Relaxed structures: PdCu

Superlattices of PdCu and PdAl were built with (110) interfaces. Each has n planes of Cu and then n of Al, and n was varied. Each stands free: its atoms and lattice relaxed, so the two kinds of layer share one in-plane lattice. The two pure crystals are given unstrained, in the same structure.

PdCu (Pm-3m), relaxed in SG4 (VASP):
{"group": "Pm-3m", "cell": {"a": 2.963}, "sites": [["Cu", "1b", 0.5, 0.5, 0.5], ["Pd", "1a", 0, 0, 0]]}

PdCu (Pm-3m), relaxed in rev-vdW-DF2 (Quantum ESPRESSO):
{"group": "Pm-3m", "cell": {"a": 2.986}, "sites": [["Cu", "1b", 0.5, 0.5, 0.5], ["Pd", "1a", 0, 0, 0]]}

Pd2AlCu (P4/mmm), 1 + 1 superlattice, relaxed in r2SCAN (our DFT code):
{"group": "P4/mmm", "cell": {"a": 3.972, "c": 3.443}, "sites": [["Al", "1d", 0.5, 0.5, 0.5], ["Cu", "1b", 0, 0, 0.5], ["Pd", "2f", 0, 0.5, 0]]}

Pd2AlCu (P4/mmm), 1 + 1 superlattice, relaxed in PBEsol (our DFT code):
{"group": "P4/mmm", "cell": {"a": 3.939, "c": 3.454}, "sites": [["Al", "1d", 0.5, 0.5, 0.5], ["Cu", "1b", 0, 0, 0.5], ["Pd", "2f", 0, 0.5, 0]]}

Pd2AlCu (P4/mmm), 1 + 1 superlattice, relaxed in SG4 (VASP):
{"group": "P4/mmm", "cell": {"a": 3.942, "c": 3.451}, "sites": [["Al", "1d", 0.5, 0.5, 0.5], ["Cu", "1b", 0, 0, 0.5], ["Pd", "2f", 0, 0.5, 0]]}

Pd2AlCu (P4/mmm), 1 + 1 superlattice, relaxed in rev-vdW-DF2 (Quantum ESPRESSO):
{"group": "P4/mmm", "cell": {"a": 3.975, "c": 3.469}, "sites": [["Al", "1d", 0.5, 0.5, 0.5], ["Cu", "1b", 0, 0, 0.5], ["Pd", "2f", 0, 0.5, 0]]}

Pd2AlCu (P4/mmm), 1 + 1 superlattice, relaxed in MS2 (GPAW):
{"group": "P4/mmm", "cell": {"a": 3.945, "c": 3.463}, "sites": [["Al", "1d", 0.5, 0.5, 0.5], ["Cu", "1b", 0, 0, 0.5], ["Pd", "2f", 0, 0.5, 0]]}

Pd2AlCu (P4/mmm), 1 + 1 superlattice, relaxed in HSE06 (our DFT code):
{"group": "P4/mmm", "cell": {"a": 3.997, "c": 3.428}, "sites": [["Al", "1d", 0.5, 0.5, 0.5], ["Cu", "1b", 0, 0, 0.5], ["Pd", "2f", 0, 0.5, 0]]}

Pd2AlCu (Pmma), 2 + 2 superlattice, relaxed in PBEsol (our DFT code):
{"group": "Pmma", "cell": {"a": 4.0, "b": 3.389, "c": 7.932}, "sites": [["Al", "2f", 0.25, 0.5, 0.639], ["Cu", "2f", 0.25, 0.5, 0.1212], ["Pd", "2e", 0.25, 0, 0.3795], ["Pd", "2e", 0.25, 0, 0.8738]]}

Pd2AlCu (Pmma), 2 + 2 superlattice, relaxed in SG4 (VASP):
{"group": "Pmma", "cell": {"a": 4.003, "b": 3.385, "c": 7.937}, "sites": [["Al", "2f", 0.25, 0.5, 0.6385], ["Cu", "2f", 0.25, 0.5, 0.1212], ["Pd", "2e", 0.25, 0, 0.3795], ["Pd", "2e", 0.25, 0, 0.8737]]}

Pd2AlCu (Pmma), 2 + 2 superlattice, relaxed in HSE06 (our DFT code):
{"group": "Pmma", "cell": {"a": 4.104, "b": 3.332, "c": 8.045}, "sites": [["Al", "2f", 0.25, 0.5, 0.638], ["Cu", "2f", 0.25, 0.5, 0.1215], ["Pd", "2e", 0.25, 0, 0.3828], ["Pd", "2e", 0.25, 0, 0.8698]]}

Pd2AlCu (Pmmm), 3 + 3 superlattice, relaxed in PBEsol (our DFT code):
{"group": "Pmmm", "cell": {"a": 3.402, "b": 3.996, "c": 11.899}, "sites": [["Al", "1b", 0.5, 0, 0], ["Al", "2t", 0.5, 0.5, 0.1818], ["Cu", "1h", 0.5, 0.5, 0.5], ["Cu", "2s", 0.5, 0, 0.3384], ["Pd", "1c", 0, 0, 0.5], ["Pd", "1e", 0, 0.5, 0], ["Pd", "2q", 0, 0, 0.1638], ["Pd", "2r", 0, 0.5, 0.3343]]}

Pd2AlCu (Pmmm), 3 + 3 superlattice, relaxed in SG4 (VASP):
{"group": "Pmmm", "cell": {"a": 3.4, "b": 3.999, "c": 11.903}, "sites": [["Al", "1b", 0.5, 0, 0], ["Al", "2t", 0.5, 0.5, 0.1812], ["Cu", "1h", 0.5, 0.5, 0.5], ["Cu", "2s", 0.5, 0, 0.3382], ["Pd", "1c", 0, 0, 0.5], ["Pd", "1e", 0, 0.5, 0], ["Pd", "2q", 0, 0, 0.1638], ["Pd", "2r", 0, 0.5, 0.3342]]}

Pd2AlCu (Pmmm), 3 + 3 superlattice, relaxed in HSE06 (our DFT code):
{"group": "Pmmm", "cell": {"a": 3.364, "b": 4.086, "c": 12.048}, "sites": [["Al", "1b", 0.5, 0, 0], ["Al", "2t", 0.5, 0.5, 0.1801], ["Cu", "1h", 0.5, 0.5, 0.5], ["Cu", "2s", 0.5, 0, 0.3366], ["Pd", "1c", 0, 0, 0.5], ["Pd", "1e", 0, 0.5, 0], ["Pd", "2q", 0, 0, 0.1606], ["Pd", "2r", 0, 0.5, 0.3311]]}

Pd2AlCu (Pmma), 4 + 4 superlattice, relaxed in r2SCAN (our DFT code):
{"group": "Pmma", "cell": {"a": 4.258, "b": 3.024, "c": 16.981}, "sites": [["Al", "2f", 0.25, 0.5, 0.4375], ["Al", "2f", 0.25, 0.5, 0.6964], ["Cu", "2f", 0.25, 0.5, 0.1834], ["Cu", "2f", 0.25, 0.5, 0.9392], ["Pd", "2e", 0.25, 0, 0.0618], ["Pd", "2e", 0.25, 0, 0.3123], ["Pd", "2e", 0.25, 0, 0.5672], ["Pd", "2e", 0.25, 0, 0.8137]]}

Pd2AlCu (Pmma), 4 + 4 superlattice, relaxed in PBEsol (our DFT code):
{"group": "Pmma", "cell": {"a": 4.229, "b": 3.021, "c": 16.89}, "sites": [["Al", "2f", 0.25, 0.5, 0.4374], ["Al", "2f", 0.25, 0.5, 0.6973], ["Cu", "2f", 0.25, 0.5, 0.1831], ["Cu", "2f", 0.25, 0.5, 0.9395], ["Pd", "2e", 0.25, 0, 0.0618], ["Pd", "2e", 0.25, 0, 0.3118], ["Pd", "2e", 0.25, 0, 0.5675], ["Pd", "2e", 0.25, 0, 0.8147]]}

Pd2AlCu (Pmma), 4 + 4 superlattice, relaxed in SG4 (VASP):
{"group": "Pmma", "cell": {"a": 4.234, "b": 3.016, "c": 16.909}, "sites": [["Al", "2f", 0.25, 0.5, 0.4376], ["Al", "2f", 0.25, 0.5, 0.6971], ["Cu", "2f", 0.25, 0.5, 0.1833], ["Cu", "2f", 0.25, 0.5, 0.9395], ["Pd", "2e", 0.25, 0, 0.0619], ["Pd", "2e", 0.25, 0, 0.3119], ["Pd", "2e", 0.25, 0, 0.5676], ["Pd", "2e", 0.25, 0, 0.8146]]}

Pd2AlCu (Pmma), 4 + 4 superlattice, relaxed in HSE06 (our DFT code):
{"group": "Pmma", "cell": {"a": 4.285, "b": 3.018, "c": 17.091}, "sites": [["Al", "2f", 0.25, 0.5, 0.4385], ["Al", "2f", 0.25, 0.5, 0.696], ["Cu", "2f", 0.25, 0.5, 0.1836], ["Cu", "2f", 0.25, 0.5, 0.9381], ["Pd", "2e", 0.25, 0, 0.0616], ["Pd", "2e", 0.25, 0, 0.3137], ["Pd", "2e", 0.25, 0, 0.5681], ["Pd", "2e", 0.25, 0, 0.8113]]}

PdAl (Pm-3m), relaxed in SG4 (VASP):
{"group": "Pm-3m", "cell": {"a": 3.043}, "sites": [["Al", "1b", 0.5, 0.5, 0.5], ["Pd", "1a", 0, 0, 0]]}
